Crystal record: CuFe (P-6m2)

CuFe was derived from NiFe (P-6m2; itself made from Ni by substitution) by replacing Ni by Cu.

VASP relaxed the cell in PBEsol, with PBE PAW potentials (Fe, Cu), a 500 eV cutoff, Gaussian smearing of 0.1 eV. That geometry also served for SCAN (VASP). A copy was also relaxed with the machine-learned potential SevenNet-0.

Computing times, on virtual CPUs of a shared server
Method | k-points | One run
PBEsol (VASP) | 18×18×9 | 66 s on 1 CPU
SCAN (VASP) | 18×18×9 | 6.3 min on 1 CPU
SevenNet-0 | n/a | under 1 s on 1 CPU
One run is the wall time to compute the 2-atom cell from scratch, at fixed geometry with those k-points, plus any analysis of its bands, orbitals and charges, which differs between methods.

The density of states is a broadened average over interpolated bands, and can be 20% or more from the value at the Fermi level itself. The Fermi velocity is from interpolated bands, which at times puts it 10 to 20% too low. Bulk CuFe was computed with parallel spins. At its relaxed geometry under PBEsol, the lower of two antiparallel starts ends about 25 meV per magnetic atom higher, and no other order was tried.

Property | PBEsol | SevenNet-0 | SCAN
Formation energy (eV/atom) | 0.166 | 0.118 | n/a
Spin moment per atom (μB) | 1.17 | n/a | 1.39
Volume per atom (Å³) | 11.20 | 12.15 | n/a
Bulk modulus (GPa) | n/a | 125 | n/a
Density of states at E_F (states/eV per atom) | 0.80 | n/a | 0.61
Mean Fermi velocity (10⁵ m/s) | 3.8 | n/a | 4.6

It has no band gap in PBEsol, and the states at the Fermi level are mainly Fe d.

A sample of this composition has been made, with a cell that fits Fm-3m (Lucas et al., 2003).

At 0 K, SevenNet-0 finds no imaginary vibration in a supercell of 64 atoms. In PBEsol it is unstable against its elements.

{"space_group": "P-6m2 (No. 187)", "abc_angstrom": [2.473, 2.473, 4.23], "angles": [90, 90, 120], "sites": [["Fe", "1e", 0.6667, 0.3333, 0], ["Cu", "1b", 0, 0, 0.5]]}